Relaxed structures from a DFT study of Fe on Zn's site in ZnO (P63mc)

They can include metastable forms, forms that only their symmetry keeps from distorting, and reference structures, such as a clean host or a free molecule. Many lattices were held, and may come from another functional.

A supercell with the defect (1 Fe, 36 O and 35 Zn atoms, charge +1, net moment 5 μB), relaxed in r2SCAN:
72
Lattice="9.7223 0 0 4.8612 8.4198 0 0 0 10.4402" pbc="T T T"
Zn 3.269 1.887 0.005
Zn 6.46 1.887 0.004
Fe 9.726 1.874 0.003
Zn 8.082 4.696 0.005
Zn 11.369 4.697 0.005
Zn 6.486 7.459 0.005
Zn 9.726 7.487 0.009
Zn 12.965 7.459 0.005
O 9.72 1.869 1.905
O 3.233 1.869 1.974
O 6.485 1.869 1.973
O 4.859 4.676 1.971
O 8.102 4.671 1.974
O 11.337 4.671 1.974
O 6.476 7.487 1.974
O 9.719 7.482 1.982
O 12.963 7.488 1.974
Zn 1.64 0.92 2.629
Zn 4.858 0.933 2.614
Zn 8.077 0.92 2.628
Zn 3.242 3.742 2.615
Zn 6.474 3.742 2.615
Zn 9.719 3.766 2.629
Zn 4.858 6.541 2.615
Zn 8.098 6.546 2.614
Zn 11.339 6.546 2.614
O 1.616 0.942 4.59
O 4.864 0.94 4.591
O 8.112 0.942 4.59
O 3.241 3.742 4.591
O 6.487 3.742 4.591
O 9.725 3.736 4.59
O 8.102 6.549 4.591
O 11.348 6.549 4.591
O 4.864 6.553 4.591
Zn 3.247 1.875 5.221
Zn 6.483 1.875 5.221
Zn 9.726 1.874 5.236
Zn 4.865 4.68 5.212
Zn 8.103 4.681 5.221
Zn 11.349 4.681 5.221
Zn 6.485 7.484 5.221
Zn 9.726 7.486 5.211
Zn 12.967 7.484 5.221
O 3.234 1.867 7.209
O 6.483 1.867 7.209
O 9.72 1.869 7.226
O 4.858 4.676 7.194
O 8.104 4.674 7.209
O 11.335 4.674 7.209
O 6.479 7.487 7.209
O 9.72 7.483 7.194
O 12.96 7.488 7.209
Zn 1.624 0.929 7.808
Zn 4.858 0.928 7.816
Zn 8.092 0.929 7.808
Zn 3.242 3.743 7.818
Zn 6.473 3.743 7.818
Zn 9.719 3.748 7.808
Zn 4.858 6.541 7.818
Zn 8.103 6.549 7.816
Zn 11.334 6.549 7.816
O 4.864 0.934 9.804
O 1.566 0.971 9.84
O 8.161 0.971 9.84
O 3.238 3.742 9.803
O 6.489 3.742 9.803
O 9.725 3.679 9.841
O 4.863 6.557 9.803
O 8.107 6.553 9.804
O 11.342 6.553 9.804
Zn 4.865 4.681 10.433

A supercell with the defect (1 Fe, 96 O and 95 Zn atoms, charge +1, net moment 5 μB), relaxed in r2SCAN:
192
Lattice="12.9631 0 0 6.4815 11.2264 0 0 0 15.6603" pbc="T T T"
Zn 3.268 1.885 0.005
Zn 9.695 1.885 0.005
Fe 12.963 1.871 0.001
Zn 11.319 4.697 0.005
Zn 14.608 4.696 0.005
Zn 12.964 7.492 0.001
Zn 8.106 10.262 0.005
Zn 11.349 10.288 0
Zn 14.579 10.288 0
Zn 17.822 10.262 0.005
O 12.963 1.871 1.903
O 3.232 1.871 1.974
O 6.481 1.87 1.971
O 9.73 1.871 1.974
O 4.859 4.676 1.972
O 8.103 4.676 1.972
O 11.346 4.67 1.974
O 14.579 4.67 1.974
O 6.481 7.486 1.972
O 9.722 7.484 1.971
O 12.962 7.482 1.978
O 16.203 7.484 1.971
O 8.097 10.298 1.974
O 11.34 10.292 1.977
O 14.585 10.292 1.977
O 17.828 10.298 1.974
Zn 1.642 0.922 2.63
Zn 4.864 0.935 2.611
Zn 8.097 0.935 2.611
Zn 11.32 0.922 2.631
Zn 3.246 3.745 2.617
Zn 6.481 3.742 2.607
Zn 9.715 3.746 2.617
Zn 12.962 3.768 2.63
Zn 4.861 6.548 2.607
Zn 8.1 6.548 2.607
Zn 11.34 6.552 2.611
Zn 14.584 6.552 2.612
Zn 6.481 9.348 2.617
Zn 9.724 9.352 2.612
Zn 12.962 9.355 2.611
Zn 16.201 9.352 2.612
O 1.613 0.941 4.587
O 4.858 0.938 4.587
O 8.107 0.938 4.587
O 11.352 0.941 4.587
O 3.238 3.741 4.59
O 6.482 3.742 4.585
O 9.726 3.741 4.59
O 12.964 3.733 4.587
O 4.861 6.549 4.585
O 8.103 6.549 4.585
O 11.344 6.545 4.587
O 14.584 6.545 4.587
O 6.482 9.359 4.59
O 9.719 9.358 4.587
O 12.964 9.356 4.588
O 16.208 9.358 4.587
Zn 3.243 1.873 5.229
Zn 6.483 1.872 5.219
Zn 9.722 1.873 5.229
Zn 12.964 1.872 5.249
Zn 4.863 4.679 5.219
Zn 8.102 4.679 5.219
Zn 11.343 4.679 5.229
Zn 14.586 4.679 5.229
Zn 6.482 7.484 5.219
Zn 9.723 7.485 5.219
Zn 12.964 7.485 5.22
Zn 16.205 7.485 5.219
Zn 8.103 10.29 5.229
Zn 11.343 10.291 5.22
Zn 14.585 10.292 5.22
Zn 17.826 10.29 5.229
O 3.236 1.869 7.206
O 6.481 1.87 7.198
O 9.726 1.87 7.206
O 12.963 1.87 7.22
O 4.859 4.676 7.199
O 8.103 4.676 7.199
O 11.345 4.675 7.206
O 14.58 4.675 7.206
O 6.481 7.486 7.199
O 9.722 7.484 7.199
O 12.962 7.482 7.199
O 16.202 7.484 7.198
O 8.1 10.294 7.206
O 11.341 10.291 7.199
O 14.584 10.291 7.199
O 17.825 10.294 7.206
Zn 1.622 0.933 7.845
Zn 4.861 0.935 7.829
Zn 8.1 0.935 7.828
Zn 11.34 0.933 7.845
Zn 3.241 3.742 7.833
Zn 6.481 3.741 7.825
Zn 9.721 3.742 7.833
Zn 12.962 3.744 7.846
Zn 4.86 6.548 7.825
Zn 8.101 6.548 7.825
Zn 11.342 6.549 7.829
Zn 14.583 6.549 7.829
Zn 6.481 9.353 7.833
Zn 9.722 9.354 7.829
Zn 12.962 9.355 7.823
Zn 16.202 9.354 7.829
O 1.62 0.936 9.83
O 4.861 0.937 9.812
O 8.104 0.937 9.812
O 11.344 0.936 9.83
O 3.24 3.742 9.818
O 6.482 3.742 9.807
O 9.724 3.742 9.818
O 12.964 3.742 9.831
O 4.861 6.549 9.807
O 8.103 6.549 9.807
O 11.343 6.548 9.812
O 14.584 6.548 9.812
O 6.482 9.356 9.818
O 9.722 9.356 9.813
O 12.964 9.356 9.806
O 16.206 9.356 9.813
Zn 3.246 1.872 10.44
Zn 6.482 1.873 10.432
Zn 9.719 1.872 10.44
Zn 12.964 1.871 10.443
Zn 4.865 4.68 10.431
Zn 8.1 4.68 10.431
Zn 11.34 4.682 10.44
Zn 14.588 4.682 10.44
Zn 6.482 7.481 10.432
Zn 9.722 7.484 10.432
Zn 12.964 7.487 10.431
Zn 16.206 7.484 10.432
Zn 8.104 10.286 10.44
Zn 11.345 10.29 10.431
Zn 14.583 10.29 10.431
Zn 17.824 10.286 10.44
O 3.238 1.869 12.434
O 6.481 1.872 12.418
O 9.724 1.869 12.434
O 12.962 1.87 12.447
O 4.861 4.678 12.416
O 8.1 4.678 12.416
O 11.345 4.676 12.435
O 14.58 4.677 12.434
O 6.481 7.482 12.417
O 9.721 7.483 12.418
O 12.962 7.485 12.416
O 16.204 7.483 12.418
O 8.102 10.293 12.434
O 11.343 10.29 12.416
O 14.582 10.29 12.416
O 17.824 10.293 12.434
Zn 1.628 0.93 13.023
Zn 4.868 0.931 13.039
Zn 8.094 0.931 13.039
Zn 11.334 0.93 13.023
Zn 3.248 3.746 13.04
Zn 6.48 3.743 13.041
Zn 9.713 3.747 13.04
Zn 12.963 3.751 13.023
Zn 4.861 6.548 13.041
Zn 8.1 6.548 13.041
Zn 11.342 6.557 13.039
Zn 14.582 6.557 13.039
Zn 6.481 9.345 13.04
Zn 9.729 9.351 13.038
Zn 12.962 9.355 13.04
Zn 16.196 9.351 13.038
O 4.853 0.933 15.025
O 8.111 0.933 15.025
O 3.235 3.74 15.026
O 6.482 3.739 15.024
O 9.729 3.74 15.026
O 11.35 6.544 15.025
O 14.577 6.544 15.025
O 4.859 6.551 15.024
O 8.106 6.551 15.024
O 6.482 9.363 15.026
O 9.721 9.365 15.025
O 12.964 9.356 15.024
O 16.206 9.365 15.025
O 1.563 0.971 15.059
O 11.401 0.97 15.059
O 12.964 3.675 15.059
Zn 6.482 1.869 15.653
Zn 4.867 4.681 15.653
Zn 8.098 4.681 15.653
Zn 6.482 7.479 15.653
Zn 9.725 7.486 15.653
Zn 16.203 7.486 15.653

A supercell with the defect (1 Fe, 36 O and 35 Zn atoms, charge +1, net moment 5 μB), relaxed in HSE06 with r2SCAN's correction to the forces for the k-mesh:
72
Lattice="9.7644 0 0 4.8822 8.4562 0 0 0 10.4873" pbc="T T T"
Zn 3.283 1.896 0.006
Zn 6.488 1.895 0.006
Fe 9.767 1.882 -0.001
Zn 8.116 4.715 0.005
Zn 11.42 4.715 0.006
Zn 6.513 7.491 0.006
Zn 9.767 7.519 0.009
Zn 13.022 7.491 0.006
O 9.762 1.878 1.901
O 3.248 1.878 1.984
O 6.512 1.878 1.984
O 4.88 4.697 1.983
O 8.137 4.692 1.984
O 11.387 4.692 1.984
O 6.505 7.519 1.984
O 9.762 7.515 1.993
O 13.019 7.519 1.984
Zn 1.649 0.924 2.637
Zn 4.879 0.936 2.627
Zn 8.11 0.923 2.637
Zn 3.257 3.759 2.628
Zn 6.502 3.759 2.628
Zn 9.762 3.784 2.636
Zn 4.879 6.57 2.628
Zn 8.135 6.575 2.627
Zn 11.388 6.575 2.628
O 1.623 0.945 4.609
O 4.884 0.943 4.613
O 8.146 0.945 4.609
O 3.255 3.759 4.614
O 6.513 3.759 4.613
O 9.766 3.752 4.609
O 4.884 6.581 4.614
O 8.137 6.577 4.613
O 11.396 6.577 4.614
Zn 3.26 1.883 5.244
Zn 6.51 1.883 5.243
Zn 4.885 4.7 5.238
Zn 8.136 4.701 5.243
Zn 11.398 4.701 5.243
Zn 6.512 7.516 5.244
Zn 9.767 7.519 5.238
Zn 13.022 7.516 5.244
Zn 9.767 1.881 5.252
O 3.249 1.875 7.242
O 6.511 1.875 7.242
O 4.88 4.697 7.231
O 8.139 4.695 7.242
O 11.386 4.695 7.242
O 6.508 7.52 7.242
O 9.763 7.515 7.23
O 13.017 7.52 7.242
O 9.762 1.878 7.253
Zn 1.631 0.935 7.834
Zn 8.128 0.934 7.834
Zn 9.762 3.763 7.834
Zn 4.88 0.933 7.853
Zn 3.256 3.759 7.854
Zn 6.503 3.759 7.854
Zn 4.88 6.57 7.855
Zn 8.139 6.578 7.852
Zn 11.385 6.578 7.853
O 6.516 3.757 9.85
O 4.884 0.939 9.852
O 1.564 0.979 9.885
O 8.205 0.979 9.885
O 9.766 3.684 9.885
O 3.253 3.758 9.85
O 4.884 6.584 9.85
O 8.141 6.58 9.852
O 11.392 6.58 9.852
Zn 4.885 4.701 10.482

A supercell with the defect (1 Fe, 36 O and 35 Zn atoms, charge +1, net moment 5 μB), relaxed in PBEsol with r2SCAN's correction to the forces for the k-mesh:
72
Lattice="9.708 0 0 4.854 8.4074 0 0 0 10.449" pbc="T T T"
Zn 3.263 1.885 0.007
Zn 6.454 1.884 0.006
Fe 9.712 1.872 0.004
Zn 8.074 4.688 0.006
Zn 11.353 4.688 0.007
Zn 6.478 7.452 0.006
Zn 9.713 7.477 0.012
Zn 12.948 7.452 0.006
O 9.704 1.865 1.905
O 3.227 1.866 1.974
O 6.474 1.866 1.974
O 4.851 4.669 1.973
O 8.09 4.664 1.974
O 11.319 4.663 1.974
O 6.466 7.476 1.974
O 9.705 7.471 1.983
O 12.943 7.476 1.974
Zn 1.634 0.919 2.63
Zn 4.85 0.931 2.619
Zn 8.065 0.919 2.63
Zn 3.236 3.736 2.62
Zn 6.464 3.736 2.619
Zn 9.704 3.756 2.63
Zn 4.85 6.532 2.619
Zn 8.086 6.536 2.619
Zn 11.322 6.536 2.619
O 1.614 0.94 4.591
O 4.857 0.94 4.594
O 8.099 0.94 4.592
O 3.236 3.738 4.594
O 6.477 3.738 4.594
O 9.711 3.731 4.591
O 4.857 6.545 4.593
O 8.09 6.54 4.594
O 11.331 6.54 4.594
Zn 3.242 1.873 5.227
Zn 6.474 1.873 5.228
Zn 9.712 1.871 5.239
Zn 4.858 4.674 5.219
Zn 8.092 4.675 5.227
Zn 11.332 4.675 5.228
Zn 6.475 7.474 5.227
Zn 9.712 7.476 5.219
Zn 12.948 7.474 5.227
O 3.229 1.864 7.213
O 6.472 1.863 7.214
O 9.705 1.866 7.225
O 4.851 4.669 7.199
O 8.091 4.666 7.213
O 11.319 4.666 7.213
O 6.469 7.476 7.213
O 9.705 7.471 7.199
O 12.941 7.475 7.213
Zn 1.62 0.928 7.815
Zn 4.85 0.926 7.826
Zn 8.08 0.928 7.815
Zn 3.237 3.736 7.827
Zn 6.463 3.736 7.827
Zn 9.704 3.74 7.815
Zn 4.85 6.531 7.828
Zn 8.091 6.538 7.825
Zn 11.318 6.539 7.826
O 4.857 0.934 9.812
O 1.565 0.971 9.844
O 8.148 0.969 9.844
O 3.235 3.737 9.81
O 6.48 3.737 9.81
O 9.713 3.674 9.844
O 4.858 6.548 9.81
O 8.096 6.544 9.812
O 11.327 6.544 9.812
Zn 4.859 4.675 10.446
